Relaxed structures: Ir

In pure Ir, one Ir atom in 27 was replaced by Zn, Ru or Pd. All runs used one cell of 27 atoms, in which the atoms and the lattice relaxed.

Zn substituting for Ir in Ir (Fm-3m), 1 in 27, relaxed in PBE (VASP):
{"group": "Fm-3m", "cell": {"a": 11.613}, "sites": [["Ir", "24e", 0, 0, 0.3319], ["Ir", "32f", 0.1669, 0.1669, 0.3331], ["Ir", "48h", 0, 0.1668, 0.1668], ["Zn", "4a", 0, 0, 0]]}

Ru substituting for Ir in Ir (Fm-3m), 1 in 27, relaxed in PBE (VASP):
{"group": "Fm-3m", "cell": {"a": 11.607}, "sites": [["Ir", "24e", 0, 0, 0.3333], ["Ir", "32f", 0.1668, 0.1668, 0.3332], ["Ir", "48h", 0, 0.1657, 0.1657], ["Ru", "4a", 0, 0, 0]]}

Pd substituting for Ir in Ir (Fm-3m), 1 in 27, relaxed in PBE (VASP):
{"group": "Fm-3m", "cell": {"a": 11.622}, "sites": [["Ir", "24e", 0, 0, 0.3329], ["Ir", "32f", 0.1668, 0.1668, 0.3332], ["Ir", "48h", 0, 0.168, 0.168], ["Pd", "4a", 0, 0, 0]]}

Pd substituting for Ir in Ir (Fm-3m), 1 in 27, relaxed in r2SCAN (VASP):
{"group": "Fm-3m", "cell": {"a": 11.561}, "sites": [["Ir", "24e", 0, 0, 0.333], ["Ir", "32f", 0.1668, 0.1668, 0.3332], ["Ir", "48h", 0, 0.168, 0.168], ["Pd", "4a", 0, 0, 0]]}
